Tetragonal Ir4HgIn3 from first principles

Ir4HgIn3 was derived from Ir4ZnGa3 (P4/mmm) by replacing Zn by Hg, then replacing Ga by In.

How was it computed?
r2SCAN: meta-GGA DFT (VASP), gave the structure
PBEsol: plane-wave DFT (Quantum ESPRESSO), relaxed for itself
MACE-MPA-0: machine-learned potential, relaxed for itself

Computing times, on virtual CPUs of a shared Intel Xeon server
Method | k-points | One run
r2SCAN (VASP) | 9×9×6 | not given
r2SCAN (GPAW) | 9×9×6 | 2.7 min on 8 CPUs
PBEsol (Quantum ESPRESSO) | 9×9×6 | not given
SCAN+rVV10 (VASP) | 9×9×6 | not given
MACE-MPA-0 | n/a | under 1 s on 1 CPU
One run is the wall time to compute the 8-atom cell from scratch, at fixed geometry with those k-points, plus any analysis of its bands, orbitals and charges, which differs between methods.

The density of states is a broadened average over interpolated bands, and can be 20% or more from the value at the Fermi level itself.

Where are the atoms?
The crystal is tetragonal (P4/mmm). Its primitive cell in JSON:
{"lattice_angstrom": [[4.565, 0.0, 0.0], [0.0, 4.565, 0.0], [0.0, 0.0, 6.4929]], "species": ["Hg", "In", "In", "In", "Ir", "Ir", "Ir", "Ir"], "fractional": [[0.0, 0.0, 0.0], [0.0, 0.0, 0.5], [0.5, 0.5, 0.0], [0.5, 0.5, 0.5], [0.0, 0.5, 0.2553], [0.0, 0.5, 0.7447], [0.5, 0.0, 0.2553], [0.5, 0.0, 0.7447]]}

What does the calculation predict?
Property | Method and value
Formation energy (eV/atom) | r2SCAN gives 0.040, PBEsol gives 0.084, MACE-MPA-0 gives 0.112
Volume per atom (Å³) | r2SCAN gives 16.91, PBEsol gives 16.50, MACE-MPA-0 gives 17.19
Bulk modulus (GPa) | MACE-MPA-0 gives 183
Density of states at E_F (states/eV per atom) | r2SCAN gives 0.24, PBEsol gives 0.28

It has no band gap in r2SCAN, and the states at the Fermi level are mainly Ir d.

What is known of its stability?
At 0 K, MACE-MPA-0 finds no imaginary vibration in a supercell of 32 atoms. In r2SCAN it is unstable against its elements.